Relaxed structures: Cs2MnS2

In Cs2MnS2, a fraction x of the Mn atoms was replaced by Co. Every composition used one cell of 10 atoms with 2 of these sites, and the atoms and the lattice relaxed.

Cs2CoS2 (Ibam), spin-polarized, relaxed in PBE (GPAW):
{"group": "Ibam", "cell": {"a": 7.381, "b": 13.934, "c": 6.318}, "sites": [["Co", "4a", 0, 0, 0.25], ["Cs", "8j", 0.1725, 0.3524, 0.5], ["S", "8j", 0.1604, 0.089, 0.5]]}
